MgSc2TiO (P4/mmm)

This crystal was built from MgSc2ZrO (P4/mmm) by replacing Zr by Ti.

How was it computed?
We optimised the atoms and lattice with plane-wave r2SCAN in VASP, keeping the symmetry. We then ran the hybrid HSE06 (VASP) and RPA@r2SCAN (VASP) on the result. For comparison we relaxed it with PBEsol (GPAW).

Computing times, on virtual CPUs of a shared Intel Xeon server
Method | k-points | One run
r2SCAN (VASP) | 8×8×8 | not given
r2SCAN (GPAW) | 8×8×8 | 4.8 min on 8 CPUs
PBEsol (GPAW) | 8×8×8 | 7.6 min on 2 CPUs
TPSS (VASP) | 8×8×8 | not given
mBEEF (VASP) | 8×8×8 | not given
HSE06 (VASP) | 8×8×8 | not given
RPA@r2SCAN (VASP) | n/a | not given
PBEsol+DMFT (w2dynamics) | 12×10×10 | not given
One run is the wall time to compute the 5-atom cell from scratch, at fixed geometry with those k-points, plus any analysis of its bands, orbitals and charges, which differs between methods. HSE06 (VASP) takes its exact exchange from every second k-point along each axis. The RPA's time for a cell covers about twenty starts of its program, on the primitive cell and several k-meshes, which count as one run. DMFT's k-points and times are for primitive cells, which can have fewer atoms, and one run covers its bands and all the iterations of its loop.

The RPA's numerical error is about 5 meV per atom in a crystal with a clear gap and 15 in one without, or at times three times that, so it doesn't resolve smaller differences. HSE06 tends to make a metal's bands too wide and its moments too large, so a GGA is often nearer to measurement. The density of states is a broadened average over interpolated bands, and can be 20% or more from the value at the Fermi level itself.

Where are the atoms?
data_MgSc2TiO
_symmetry_space_group_name_H-M 'P4/mmm'
_symmetry_Int_Tables_number 123
_cell_length_a 4.474
_cell_length_b 4.474
_cell_length_c 4.201
_cell_angle_alpha 90
_cell_angle_beta 90
_cell_angle_gamma 90
loop_
_atom_site_label
_atom_site_fract_x
_atom_site_fract_y
_atom_site_fract_z
O1 0.5 0.5 0.5
Mg1 0 0 0
Sc1 0 0.5 0.5
Ti1 0.5 0.5 0

What does the calculation predict?
Property | Method and value
Formation energy (eV/atom) | r2SCAN gives −1.233, PBEsol gives −1.199, RPA@r2SCAN gives −1.179
Volume per atom (Å³) | r2SCAN gives 16.82, PBEsol gives 16.31
Density of states at E_F (states/eV per atom) | r2SCAN gives 0.71, HSE06 gives 0.49, PBEsol gives 0.70

It has no band gap in r2SCAN, and the states at the Fermi level are mainly Ti d and Sc d. It has none in HSE06 either. Dynamical mean-field theory (PBEsol+DMFT in w2dynamics; U = 4.6 eV and J = 0.57 eV on Ti d; a static U of 8 eV on O p) describes the paramagnet at 600 K. Such results depend on U and J, and some true Mott insulators stay metals. The paramagnet is a Fermi liquid. It has a mass enhancement of 1.2 and no large unscreened d moment.

What is known of its stability?
At 0 K, the machine-learned potential MACE-MPA-0 finds no imaginary vibration in a supercell of 80 atoms.